Monoclinic Zr2TaS5Te from first principles

Zr2TaS5Te was built from Zr2TaSe5Te (Cm; itself made from ZrSe2 by substitution) by replacing Se by S.

Method
r2SCAN+D3(BJ): meta-GGA DFT (our DFT code), gave the structure
HSE06+D3(BJ): hybrid DFT (our DFT code), relaxed for itself
rVV10: plane-wave DFT (our DFT code), relaxed for itself
vdW-DF3-opt1: plane-wave DFT (Quantum ESPRESSO), relaxed for itself

Computing times, on virtual CPUs of a shared AMD EPYC server
Method | k-points | One run
r2SCAN+D3(BJ) (our DFT code) | 9×5×9 | 3 min on 1 CPU
rVV10 (our DFT code) | 9×5×9 | 89 s on 1 CPU
vdW-DF3-opt1 (Quantum ESPRESSO) | 9×5×9 | not given
r2SCAN+rVV10 (our DFT code) | 9×5×9 | 2.8 min on 2 CPUs
HSE06+D3(BJ) (our DFT code) | 9×5×9 | 1.7 min on 8 CPUs
One run is the wall time to compute the 9-atom cell from scratch, at fixed geometry with those k-points, plus any analysis of its bands, orbitals and charges, which differs between methods.

The formation energy's elemental references include the S8 molecule. HSE06+D3(BJ) (our DFT code): In tests on layered crystals, this functional made a layer's own lattice about 1% too small, and put the layers about 3% too close. HSE06+D3(BJ) tends to make a metal's bands too wide and its moments too large, so a GGA is often nearer to measurement. vdW-DF3-opt1 is a nonlocal van der Waals functional of the third generation, whose exchange and kernel were fitted together to molecular dimers. The density of states is a broadened average over interpolated bands, and can be 20% or more from the value at the Fermi level itself.

Structure
Monoclinic, Cm (No. 8), with a = 18.761 Å, b = 3.588 Å, c = 6.215 Å, β = 90.2°
S 2a (0.5496, 0, 0.224), 2a (0.4495, 0, 0.756), 2a (0.1049, 0, 0.754), 2a (0.8958, 0, 0.232), 2a (0.7777, 0, 0.764)
Zr 2a (0.6624, 0, 0.986), 2a (0.3380, 0, 0.991)
Te 2a (0.2230, 0, 0.300)
Ta 2a (0.9992, 0, 0.993)

Stability
At 0 K, rVV10 finds no imaginary vibration at the zone centre.

Properties
Property | r2SCAN+D3(BJ) | HSE06+D3(BJ) | rVV10 | vdW-DF3-opt1
Formation energy (eV/atom) | −1.492 | −1.467 | −1.333 | −1.384
Volume per atom (Å³) | 23.24 | 21.47 | 23.70 | 22.54
Bulk modulus (GPa) | 34 | n/a | 34 | n/a
Density of states within 0.4 eV of E_F (states/eV per atom) | 0.38 | 0.29 | 0.43 | 0.40
Shear modulus (GPa) | 23 | n/a | 21 | n/a

It has no band gap in r2SCAN+D3(BJ), and the states at the Fermi level are mainly Ta d and Zr d. It has none in HSE06+D3(BJ) either.